Relaxed structures: MgYCu2

In MgYCu2, every Y atom was replaced by La, Er or Lu. Each began in the structure of MgYCu2, and the atoms and the lattice relaxed within its symmetry.

MgYCu2 (Fm-3m), relaxed in PBEsol (our DFT code):
{"group": "Fm-3m", "cell": {"a": 6.559}, "sites": [["Cu", "8c", 0.25, 0.25, 0.25], ["Mg", "4b", 0, 0, 0.5], ["Y", "4a", 0, 0, 0]]}

MgYCu2 (Fm-3m), relaxed in LDA (GPAW):
{"group": "Fm-3m", "cell": {"a": 6.47}, "sites": [["Cu", "8c", 0.25, 0.25, 0.25], ["Mg", "4b", 0, 0, 0.5], ["Y", "4a", 0, 0, 0]]}

MgLaCu2 (Fm-3m), relaxed in PBEsol (our DFT code):
{"group": "Fm-3m", "cell": {"a": 6.797}, "sites": [["Cu", "8c", 0.25, 0.25, 0.25], ["La", "4a", 0, 0, 0], ["Mg", "4b", 0, 0, 0.5]]}

MgErCu2 (Fm-3m), spin-polarized, not the ground state, relaxed in r2SCAN (our DFT code):
{"group": "Fm-3m", "cell": {"a": 6.56}, "sites": [["Cu", "8c", 0.25, 0.25, 0.25], ["Er", "4a", 0, 0, 0], ["Mg", "4b", 0, 0, 0.5]]}

MgLuCu2 (Fm-3m), relaxed in LDA (GPAW):
{"group": "Fm-3m", "cell": {"a": 6.368}, "sites": [["Cu", "8c", 0.25, 0.25, 0.25], ["Lu", "4a", 0, 0, 0], ["Mg", "4b", 0, 0, 0.5]]}
